Relaxed structures: Cd6S5Se

In Cd6S5Se, one S atom in 10 (site 2 of 3) was replaced by P or I. All runs used one cell of 24 atoms, in which the atoms and the lattice relaxed.

Cd6S5Se (C222), relaxed in vdW-DF3-opt2 (Quantum ESPRESSO):
{"group": "C222", "cell": {"a": 5.93, "b": 17.762, "c": 5.93}, "sites": [["Cd", "4k", 0.25, 0.25, 0.2467], ["Cd", "8l", 0.2442, 0.0861, 0.7423], ["S", "2d", 0, 0, 0.5], ["S", "4g", 0, 0.1675, 0], ["S", "4h", 0, 0.3313, 0.5], ["Se", "2b", 0, 0.5, 0]]}

Cd6S5Se (C222), relaxed in r2SCAN+D3(BJ) (our DFT code):
{"group": "C222", "cell": {"a": 5.893, "b": 17.652, "c": 5.892}, "sites": [["Cd", "4k", 0.25, 0.25, 0.2469], ["Cd", "8l", 0.2441, 0.0861, 0.7424], ["S", "2d", 0, 0, 0.5], ["S", "4g", 0, 0.1675, 0], ["S", "4h", 0, 0.3313, 0.5], ["Se", "2b", 0, 0.5, 0]]}

Cd6S5Se (C222), relaxed in PBEsol0 (our DFT code):
{"group": "C222", "cell": {"a": 5.855, "b": 17.553, "c": 5.854}, "sites": [["Cd", "4k", 0.25, 0.25, 0.7471], ["Cd", "8l", 0.2441, 0.086, 0.2426], ["S", "2a", 0, 0, 0], ["S", "4g", 0, 0.3314, 0], ["S", "4h", 0, 0.1675, 0.5], ["Se", "2c", 0, 0.5, 0.5]]}

P substituting for S (site 2 of 3) in Cd6S5Se (C222), 1 in 10, spin-polarized, relaxed in r2SCAN (our DFT code):
24
Lattice="5.8811 0.0001 5.8677 -5.8807 -0.0003 5.8673 2.9402 -9.018 0.0002" pbc="T T T"
Cd 1.495 -7.437 1.512
Cd 1.454 -1.539 1.56
S 2.917 -8.994 2.937
S -0.024 -5.972 2.93
P 2.94 -3.034 2.932
Cd 4.42 -1.546 4.316
Cd -1.508 -7.463 4.35
Cd 4.378 -7.467 4.365
Cd 1.502 -4.515 4.377
Cd -1.426 -1.562 4.364
Se -0.006 -9.015 5.856
Se 5.887 -9.014 5.88
S -2.937 -6.001 5.858
S 2.937 -6.006 5.877
S -0.001 -3.054 5.867
S 5.882 -2.99 5.868
Cd 4.409 -4.494 7.301
Cd 1.515 -7.493 7.376
Cd -1.493 -4.521 7.366
Cd 1.434 -1.57 7.363
S 0.024 -6.003 8.805
S 2.941 -3.04 8.803
S 0.024 -0.006 8.797
Cd 1.463 -4.501 10.293

P substituting for S (site 2 of 3) in Cd6S5Se (C222), 1 in 10, spin-polarized, relaxed in PBEsol (our DFT code):
24
Lattice="5.8366 -0.0001 5.8087 -5.8363 0.0001 5.8083 2.9184 -8.928 0.0001" pbc="T T T"
Cd 1.48 -7.359 1.495
Cd 1.434 -1.527 1.552
S 2.889 -8.903 2.907
S -0.028 -5.91 2.9
P 2.917 -3.004 2.902
Cd -1.495 -7.386 4.311
Cd 4.344 -7.392 4.317
Cd 1.486 -4.467 4.329
Cd -1.416 -1.548 4.323
Cd 4.394 -1.535 4.264
Se 5.847 -8.926 5.813
S -2.911 -5.938 5.804
S 2.912 -5.946 5.813
S -0.001 -3.024 5.808
S 5.838 -2.96 5.808
Se -2.928 -0.002 5.803
Cd 4.373 -4.449 7.223
Cd 1.508 -7.419 7.302
Cd -1.476 -4.472 7.3
Cd 1.425 -1.556 7.286
S 0.029 -5.944 8.717
S 2.919 -3.01 8.715
S 0.029 -0.006 8.71
Cd 1.454 -4.456 10.193

P substituting for S (site 2 of 3) in Cd6S5Se (C222), 1 in 10, spin-polarized, relaxed in r2SCAN+D3(BJ) (our DFT code):
24
Lattice="5.8491 0.0002 5.8336 -5.8476 -0.0002 5.8321 2.9239 -8.9806 0.0004" pbc="T T T"
Cd 1.486 -7.404 1.503
Cd 1.446 -1.532 1.553
S 2.9 -8.956 2.919
S -0.025 -5.944 2.912
P 2.924 -3.023 2.915
Cd -1.499 -7.432 4.324
Cd 4.354 -7.436 4.338
Cd -1.417 -1.556 4.338
Cd 4.395 -1.54 4.29
Cd 1.494 -4.497 4.352
Se -0.006 -8.979 5.821
Se 5.856 -8.976 5.846
S -2.919 -5.976 5.823
S 2.92 -5.983 5.843
S -0.001 -3.043 5.832
S 5.851 -2.974 5.834
Cd 1.508 -7.464 7.334
Cd -1.483 -4.503 7.324
Cd 4.384 -4.473 7.255
Cd 1.427 -1.565 7.319
S 0.025 -0.007 8.746
S 0.026 -5.977 8.753
S 2.926 -3.028 8.752
Cd 1.456 -4.48 10.234

P substituting for S (site 2 of 3) in Cd6S5Se (C222), 1 in 10, spin-polarized, relaxed in LDA (CP2K):
24
Lattice="5.8079 0 5.7849 -5.8057 -0.0003 5.7827 2.9032 -8.8873 0.0007" pbc="T T T"
Cd 1.469 -7.33 1.487
Cd 1.433 -1.519 1.541
S 2.877 -8.863 2.895
S -0.027 -5.883 2.89
P 2.903 -2.989 2.89
Cd -1.485 -7.358 4.294
Cd 4.327 -7.363 4.304
Cd 1.482 -4.444 4.311
Cd -1.412 -1.536 4.308
Cd 4.366 -1.527 4.251
Se 5.818 -8.886 5.791
S -2.896 -5.913 5.779
S 2.898 -5.92 5.79
S 0 -3.007 5.784
S 5.808 -2.943 5.784
Se -2.913 -0.002 5.778
Cd 4.353 -4.428 7.193
Cd 1.498 -7.39 7.267
Cd -1.469 -4.451 7.267
Cd 1.422 -1.545 7.252
S 0.029 -5.918 8.679
S 2.905 -2.995 8.678
S 0.029 -0.007 8.673
Cd 1.447 -4.436 10.15

I substituting for S (site 2 of 3) in Cd6S5Se (C222), 1 in 10, relaxed in r2SCAN (our DFT code):
24
Lattice="6.0209 -0.0056 6.0132 -6.0204 0.0051 6.0128 3.0183 -9.0129 0.0005" pbc="T T T"
Cd 1.243 -1.267 1.328
Cd 1.516 -7.423 1.567
S 2.962 -8.962 3.034
S -0.032 -5.957 2.983
I 3.013 -3.031 2.994
Cd -1.53 -7.458 4.414
Cd 4.483 -7.46 4.462
Cd -1.488 -1.562 4.453
Cd 1.309 -4.755 4.75
Cd 4.763 -1.304 4.699
Se 0.039 -8.958 5.97
S -3.027 -6.04 5.97
S 6.034 -3.053 6.015
S -0.007 -3.001 6.013
Se 5.994 -8.981 6.055
S 3.042 -6.028 6.055
Cd -1.283 -4.784 7.287
Cd 4.49 -4.479 7.51
Cd 1.578 -7.495 7.593
Cd 1.5 -1.596 7.567
S 0.049 -6.02 9.043
S 3.013 -3.043 9.027
S 0.051 -0.014 8.991
Cd 1.533 -4.505 10.525

I substituting for S (site 2 of 3) in Cd6S5Se (C222), 1 in 10, relaxed in PBEsol (our DFT code):
24
Lattice="5.961 -0.0054 5.9539 -5.9612 0.0052 5.954 2.9885 -8.9332 0.0001" pbc="T T T"
Cd 1.235 -1.268 1.321
Cd 1.505 -7.359 1.552
S 2.932 -8.886 3.005
S -0.031 -5.906 2.952
I 2.984 -3.004 2.965
Cd -1.515 -7.39 4.375
Cd 4.437 -7.394 4.412
Cd -1.476 -1.55 4.407
Cd 4.713 -1.3 4.647
Cd 1.3 -4.703 4.698
Se 0.04 -8.881 5.913
S -2.998 -5.985 5.913
Se 5.933 -8.899 5.994
S 3.011 -5.978 5.993
S -0.006 -2.969 5.954
S 5.973 -3.031 5.955
Cd -1.277 -4.729 7.221
Cd 4.444 -4.443 7.435
Cd 1.559 -7.425 7.519
Cd 1.485 -1.578 7.496
S 2.984 -3.018 8.937
S 0.051 -0.01 8.903
S 0.047 -5.963 8.955
Cd 1.518 -4.464 10.421

I substituting for S (site 2 of 3) in Cd6S5Se (C222), 1 in 10, relaxed in vdW-DF3-opt2 (Quantum ESPRESSO):
24
Lattice="6.0237 -0.0062 6.0161 -6.0239 0.0052 6.0163 3.0205 -9.0239 0.0007" pbc="T T T"
Cd 1.252 -1.272 1.332
Cd 1.516 -7.433 1.572
S 2.961 -8.977 3.037
S -0.031 -5.959 2.984
I 3.015 -3.035 2.994
Cd -1.529 -7.466 4.414
Cd 4.485 -7.469 4.456
Cd -1.491 -1.568 4.454
Cd 4.758 -1.31 4.698
Cd 1.318 -4.753 4.75
Se 0.044 -8.966 5.972
S -3.031 -6.052 5.973
S 6.037 -3.058 6.018
S -0.008 -3.003 6.017
Se 5.992 -8.989 6.059
S 3.046 -6.04 6.058
Cd -1.293 -4.784 7.294
Cd 4.491 -4.483 7.51
Cd 1.579 -7.503 7.603
Cd 1.502 -1.602 7.572
S 0.048 -6.022 9.049
S 3.015 -3.051 9.033
S 0.052 -0.016 8.995
Cd 1.534 -4.509 10.535

I substituting for S (site 2 of 3) in Cd6S5Se (C222), 1 in 10, relaxed in r2SCAN+D3(BJ) (our DFT code):
24
Lattice="5.9888 -0.006 5.981 -5.9882 0.0052 5.9803 3.0026 -8.9626 0.0007" pbc="T T T"
Cd 1.239 -1.261 1.321
Cd 1.508 -7.383 1.559
S 2.946 -8.912 3.02
S -0.031 -5.921 2.965
I 2.998 -3.015 2.977
Cd -1.522 -7.416 4.388
Cd 4.46 -7.418 4.437
Cd -1.481 -1.552 4.428
Cd 1.303 -4.726 4.725
Cd 4.736 -1.3 4.673
Se 0.042 -8.905 5.938
S -3.013 -6.01 5.937
Se 5.959 -8.932 6.023
S 3.028 -5.994 6.023
S -0.008 -2.979 5.981
S 6.004 -3.04 5.983
Cd -1.277 -4.758 7.247
Cd 4.466 -4.453 7.469
Cd 1.492 -1.589 7.528
Cd 1.572 -7.45 7.554
S 0.05 -0.015 8.941
S 0.049 -5.985 8.997
S 2.998 -3.028 8.981
Cd 1.526 -4.481 10.47

I substituting for S (site 2 of 3) in Cd6S5Se (C222), 1 in 10, relaxed in HSE06 (our DFT code):
24
Lattice="6.0312 -0.0031 6.025 -6.0329 0.003 6.0267 3.0206 -9.0247 -0.0003" pbc="T T T"
Cd 1.247 -1.27 1.333
Cd 1.518 -7.433 1.567
S 2.964 -8.978 3.038
S -0.033 -5.97 2.991
I 3.018 -3.032 3.003
Cd -1.537 -7.468 4.427
Cd 4.488 -7.472 4.471
Cd -1.494 -1.567 4.465
Cd 4.771 -1.302 4.702
Cd 1.312 -4.76 4.752
Se 0.032 -8.975 5.985
S -3.034 -6.043 5.986
S -0.007 -3.017 6.028
S 6.04 -3.047 6.028
Se 6.004 -8.992 6.065
S 3.042 -6.034 6.065
Cd -1.294 -4.786 7.31
Cd 4.497 -4.486 7.525
Cd 1.576 -7.506 7.605
Cd 1.499 -1.593 7.581
S 3.016 -3.046 9.044
S 0.049 -0.01 9.013
S 0.043 -6.028 9.061
Cd 1.531 -4.507 10.547

I substituting for S (site 2 of 3) in Cd6S5Se (C222), 1 in 10, relaxed in LDA (CP2K):
24
Lattice="5.9291 -0.0057 5.9237 -5.9297 0.0051 5.9243 2.9728 -8.8982 0.0003" pbc="T T T"
Cd 1.237 -1.266 1.311
Cd 1.496 -7.332 1.544
S -0.031 -5.882 2.939
S 2.917 -8.855 2.988
I 2.968 -2.992 2.95
Cd -1.503 -7.366 4.355
Cd 4.416 -7.37 4.39
Cd -1.472 -1.54 4.387
Cd 4.678 -1.296 4.626
Cd 1.296 -4.678 4.675
Se 0.041 -8.846 5.881
S -2.982 -5.964 5.882
S 5.94 -3.021 5.925
S -0.005 -2.949 5.925
Se 5.901 -8.86 5.966
S 2.995 -5.96 5.964
Cd -1.271 -4.704 7.184
Cd 4.419 -4.427 7.397
Cd 1.547 -7.404 7.481
Cd 1.482 -1.566 7.455
S 0.046 -5.94 8.909
S 2.967 -3.005 8.892
S 0.049 -0.013 8.86
Cd 1.51 -4.448 10.37
